Orthorhombic Ga3AlSb2As2 from first principles

Ga3AlSb2As2 was built from Ga3AlSb4 (Amm2; itself made from GaSb by substitution) by making a 1 + 1 superlattice of Sb and As (001) planes.

How was it computed?
r2SCAN: meta-GGA DFT (VASP), gave the structure
HSE06@PBE: hybrid DFT (GPAW), at the r2SCAN geometry
PBEsol: plane-wave DFT (VASP), relaxed for itself

Computing times, on virtual CPUs of a shared server
Method | k-points | One run
r2SCAN (VASP) | 6×4×4 | not given
r2SCAN (GPAW) | 6×4×4 | 1.9 min on 6 CPUs
PBEsol (VASP) | 6×4×4 | not given
HSE06@PBE (GPAW) | 3×2×2 | 46 s on 2 CPUs
One run is the wall time to compute the 8-atom cell from scratch, at fixed geometry with those k-points, plus any analysis of its bands, orbitals and charges, which differs between methods.

Where are the atoms?
The crystal is orthorhombic (Amm2). Its primitive cell in POSCAR format:
Ga3AlSb2As2
1.0
-4.1832 0 0
0 -4.1788 -5.9101
0 -4.1788 5.9101
Al Ga As Sb
1 3 2 2
Direct
0 0.5101 0.4899
0 0.008 0.992
0.5 0.9924 0.5096
0.5 0.4904 0.0076
0 0.8753 0.6258
0 0.3742 0.1247
0.5 0.8744 0.1256
0.5 0.3751 0.6249

Al has 2 As at 2.49 and 2 Sb at 2.63 Å; Ga has 2 As at 2.50 to 2.51 and 2 Sb at 2.61 to 2.62 Å.

What does the calculation predict?
Property | Method and value
Band gap (eV) | r2SCAN gives 0.44, HSE06@PBE gives 0.72, PBEsol gives 0.04
Formation energy (eV/atom) | r2SCAN gives −0.328, PBEsol gives −0.195
Volume per atom (Å³) | r2SCAN gives 25.83, PBEsol gives 25.67
Harmonic-mean electron mass (m_e) | r2SCAN gives 0.068
Harmonic-mean hole mass (m_e) | r2SCAN gives 0.09

In r2SCAN the gap is direct; the valence edge is mainly Sb p and As p; the conduction edge is mainly Ga s and As s.

What is known of its stability?
At 0 K, the machine-learned potential PET-MAD-S 1.6 finds no imaginary vibration in a supercell of 16 atoms.